Relaxed structures: Hf4CN2

The C and N atoms of Hf4CN2 were arranged in different patterns on the sites that they share. All patterns used one cell of 14 atoms with 6 of these sites, and the atoms and the lattice relaxed.

Hf4CN2 (P-1), relaxed in r2SCAN:
{"group": "P-1", "cell": {"a": 3.222, "b": 5.522, "c": 6.191, "alpha": 115.82, "beta": 105.08, "gamma": 90.01}, "sites": [["C", "1a", 0, 0, 0], ["Hf", "2i", 0.1286, 0.4553, 0.2568], ["Hf", "2i", 0.3732, 0.0306, 0.7467], ["N", "2i", 0.2606, 0.2635, 0.5216]]}

Hf4CN2 (P-1), relaxed in PBEsol:
{"group": "P-1", "cell": {"a": 3.205, "b": 5.494, "c": 6.145, "alpha": 115.84, "beta": 105.11, "gamma": 90.01}, "sites": [["C", "1a", 0, 0, 0], ["Hf", "2i", 0.1289, 0.4559, 0.2572], ["Hf", "2i", 0.3723, 0.0291, 0.7448], ["N", "2i", 0.2602, 0.264, 0.5211]]}

Hf4CN2 (P1), P1 order with 75% unlike pairs, relaxed in PBEsol:
14
Lattice="5.939 1.5971 -0.0203 3.443 -1.5997 4.8943 2.4973 -3.1963 -4.9136" pbc="T T T"
C 8.426 -1.609 -4.916
N 4.937 -3.184 -3.644
Hf 8.835 -1.604 -2.695
Hf 5.554 -1.611 -2.245
N 3.513 -1.587 -1.301
Hf 7.533 -3.189 -0.179
Hf 7.538 -0.011 -0.173
N 5.924 -1.59 -0.014
Hf 4.352 -3.19 0.122
Hf 4.348 -0.008 0.129
C 8.368 -1.611 1.26
Hf 6.33 -1.597 2.203
Hf 3.052 -1.586 2.661
N 6.944 -0.015 3.601

Hf4CN2 (P1), relaxed in r2SCAN:
14
Lattice="5.9887 1.6054 -0.038 3.4568 -1.6063 4.9091 2.5321 -3.2107 -4.9464" pbc="T T T"
N 8.491 -1.605 -4.957
Hf 8.916 -1.605 -2.759
Hf 5.604 -1.606 -2.268
N 3.545 -1.605 -1.299
Hf 7.608 -3.211 -0.21
Hf 7.608 0 -0.21
N 5.959 -1.606 -0.01
Hf 4.381 -3.211 0.113
Hf 4.381 0 0.112
C 8.441 -1.606 1.223
C 2.452 -0.001 1.26
Hf 6.384 -1.605 2.188
Hf 3.072 -1.607 2.679
N 7.002 0 3.61

Hf4CN2 (P1), relaxed in PBEsol:
14
Lattice="5.9441 1.5963 -0.0369 3.4315 -1.5961 4.8835 2.5123 -3.1915 -4.92" pbc="T T T"
N 8.431 -1.595 -4.931
Hf 8.849 -1.595 -2.738
Hf 5.564 -1.596 -2.255
N 3.52 -1.596 -1.297
Hf 7.55 -3.191 -0.205
Hf 7.55 0.001 -0.205
N 5.919 -1.596 -0.01
Hf 4.345 -3.192 0.109
Hf 4.345 0 0.109
C 8.374 -1.596 1.22
C 2.43 0 1.257
Hf 6.336 -1.595 2.182
Hf 3.051 -1.597 2.665
N 6.952 0 3.587

Hf4CN2 (P1), P1 order with 25% unlike pairs, relaxed in r2SCAN:
14
Lattice="5.9809 1.6085 -0.0251 3.4628 -1.6087 4.9176 2.5173 -3.2138 -4.9408" pbc="T T T"
C 4.971 -3.202 -3.662
Hf 8.894 -1.606 -2.718
Hf 5.593 -1.598 -2.254
N 3.54 -1.591 -1.301
Hf 7.589 -3.216 -0.188
Hf 7.584 0.003 -0.187
C 5.969 -4.811 -0.015
N 5.969 -1.617 -0.008
Hf 4.385 -3.212 0.132
Hf 4.384 -0.002 0.129
N 8.423 -1.621 1.248
Hf 6.368 -1.606 2.202
Hf 3.07 -1.619 2.669
N 6.985 -0.015 3.615

Hf4CN2 (P1), P1 order with 25% unlike pairs, relaxed in PBEsol:
14
Lattice="5.9353 1.5998 -0.0265 3.4348 -1.5991 4.891 2.4992 -3.1954 -4.9159" pbc="T T T"
C 4.928 -3.185 -3.644
Hf 8.824 -1.596 -2.702
Hf 5.551 -1.589 -2.245
N 3.514 -1.582 -1.3
Hf 7.533 -3.194 -0.185
Hf 7.53 0 -0.184
C 5.927 -4.785 -0.016
N 5.924 -1.606 -0.009
Hf 4.344 -3.194 0.124
Hf 4.346 -0.002 0.122
N 8.357 -1.61 1.243
Hf 6.323 -1.596 2.193
Hf 3.046 -1.61 2.654
N 6.936 -0.012 3.591
